Relaxed structures: ScPO4

Films of ScPO4 with (100) faces were cut to different thicknesses. Each has the bulk's composition, and bare surfaces. The in-plane lattice was held at the bulk's, and all atoms relaxed.

The (100) surface of ScPO4 (I-4), 5.7 Å film, relaxed in PBE:
12
Lattice="5.7218 0 0 0 8.0936 0 0 0 18.3817" pbc="T T F"
O 0.05 0.678 7.946
O 0.905 3.108 8.133
O 4.161 2.661 8.195
O 2.932 5.821 8.279
P 5.546 2.094 8.568
Sc 2.662 3.848 8.628
P 3.037 6.141 9.814
Sc 0.199 7.895 9.754
O 5.651 1.774 10.103
O 4.422 6.708 10.186
O 1.956 7.155 10.249
O 2.811 4.725 10.436

The (100) surface of ScPO4 (I-4), 8.6 Å film, relaxed in PBE:
18
Lattice="5.7218 0 0 0 8.0936 0 0 0 21.2426" pbc="T T F"
O 0 1.063 6.493
P 5.719 1.946 7.675
O 4.472 2.945 7.738
O 1.24 2.952 7.738
Sc 2.858 3.893 7.931
O 0 1.238 9.071
O 2.858 5.207 9.362
Sc 0 0.078 10.621
P 2.861 6.125 10.621
O 1.598 6.993 10.624
O 4.124 6.993 10.618
O 2.864 5.207 11.88
O 0 1.238 12.171
Sc 2.864 3.893 13.311
O 1.25 2.945 13.504
O 4.482 2.952 13.505
P 0.002 1.946 13.567
O 0 1.063 14.75

The (100) surface of ScPO4 (I-4), 11.4 Å film, relaxed in PBE:
24
Lattice="5.7218 0 0 0 8.0936 0 0 0 24.1034" pbc="T T F"
O 0.002 0.9 6.795
O 1.233 2.934 7.798
O 4.466 2.92 7.794
P 5.716 1.928 7.855
Sc 2.854 3.89 7.913
O 2.863 5.371 9.16
O 5.717 1.395 9.333
P 2.865 6.111 10.535
O 1.609 6.996 10.629
O 4.132 6.981 10.632
Sc 0.004 0.046 10.72
O 2.858 5.043 11.648
O 0.003 0.996 12.455
Sc 2.857 4.092 13.383
O 1.252 2.949 13.475
O 4.451 2.934 13.472
P 5.718 2.064 13.568
O 2.866 5.441 14.771
O 5.72 1.324 14.943
P 2.867 5.975 16.248
Sc 0.007 7.937 16.19
O 1.628 6.981 16.306
O 4.117 6.966 16.31
O 2.859 4.947 17.309

The (100) surface of ScPO4 (I-4), 14.3 Å film, relaxed in PBE:
30
Lattice="5.7218 0 0 0 8.0936 0 0 0 26.9642" pbc="T T F"
O 0.058 1.003 6.552
P 5.696 1.93 7.697
O 4.42 2.891 7.673
O 1.185 2.97 7.787
Sc 2.833 3.872 7.939
O 5.651 1.267 9.119
O 2.912 5.207 9.341
O 1.574 6.967 10.55
Sc 5.706 0.044 10.609
P 2.845 6.102 10.618
O 4.096 6.995 10.666
O 2.799 5.186 11.86
O 0.062 1.156 12.227
O 4.462 2.945 13.421
P 0 2.048 13.482
O 1.26 2.945 13.543
Sc 2.861 4.071 13.482
O 5.66 1.156 14.737
O 2.922 5.186 15.104
P 2.877 6.102 16.347
O 1.626 6.995 16.298
Sc 0.016 0.044 16.355
O 4.148 6.967 16.414
O 2.81 5.207 17.624
O 0.071 1.267 17.845
Sc 2.889 3.872 19.025
O 4.537 2.97 19.177
P 0.026 1.93 19.267
O 1.302 2.891 19.292
O 5.664 1.003 20.412
